Relaxed structures: Fe6NiPtN2

The Ni and Pt atoms of Fe6NiPtN2 were arranged in different patterns on the sites that they share. All patterns used one cell of 20 atoms with 4 of these sites, and the atoms and the lattice relaxed.

Fe6NiPtN2 (I4/mmm), spin-polarized, relaxed in r2SCAN (VASP):
{"group": "I4/mmm", "cell": {"a": 5.399, "c": 7.632}, "sites": [["Fe", "4c", 0, 0.5, 0], ["Fe", "8f", 0.25, 0.25, 0.25], ["N", "4d", 0, 0.5, 0.25], ["Ni", "2a", 0, 0, 0], ["Pt", "2b", 0, 0, 0.5]]}

Fe6NiPtN2 (I4/mmm), spin-polarized, relaxed in PBEsol (VASP):
{"group": "I4/mmm", "cell": {"a": 5.325, "c": 7.526}, "sites": [["Fe", "4c", 0, 0.5, 0], ["Fe", "8f", 0.25, 0.25, 0.25], ["N", "4d", 0, 0.5, 0.25], ["Ni", "2a", 0, 0, 0], ["Pt", "2b", 0, 0, 0.5]]}

Fe6NiPtN2 (P4/mmm), P4/mmm order with 67% unlike pairs, spin-polarized, relaxed in r2SCAN (VASP):
{"group": "P4/mmm", "cell": {"a": 5.398, "c": 3.813}, "sites": [["Fe", "2f", 0, 0.5, 0], ["Fe", "4k", 0.2455, 0.2455, 0.5], ["N", "2e", 0, 0.5, 0.5], ["Ni", "1a", 0, 0, 0], ["Pt", "1c", 0.5, 0.5, 0]]}

Fe6NiPtN2 (P4/mmm), P4/mmm order with 67% unlike pairs, spin-polarized, relaxed in PBEsol (VASP):
{"group": "P4/mmm", "cell": {"a": 5.319, "c": 3.757}, "sites": [["Fe", "2f", 0, 0.5, 0], ["Fe", "4k", 0.2428, 0.2428, 0.5], ["N", "2e", 0, 0.5, 0.5], ["Ni", "1a", 0, 0, 0], ["Pt", "1c", 0.5, 0.5, 0]]}

Fe6NiPtN2 (P4/mmm), P4/mmm order with 33% unlike pairs, spin-polarized, relaxed in r2SCAN (VASP):
{"group": "P4/mmm", "cell": {"a": 3.822, "c": 7.593}, "sites": [["Fe", "1c", 0.5, 0.5, 0], ["Fe", "1d", 0.5, 0.5, 0.5], ["Fe", "4i", 0, 0.5, 0.2406], ["N", "2h", 0.5, 0.5, 0.2487], ["Ni", "1a", 0, 0, 0], ["Pt", "1b", 0, 0, 0.5]]}

Fe6NiPtN2 (P4/mmm), P4/mmm order with 33% unlike pairs, spin-polarized, relaxed in PBEsol (VASP):
{"group": "P4/mmm", "cell": {"a": 3.764, "c": 7.485}, "sites": [["Fe", "1c", 0.5, 0.5, 0], ["Fe", "1d", 0.5, 0.5, 0.5], ["Fe", "4i", 0, 0.5, 0.2397], ["N", "2h", 0.5, 0.5, 0.2487], ["Ni", "1a", 0, 0, 0], ["Pt", "1b", 0, 0, 0.5]]}
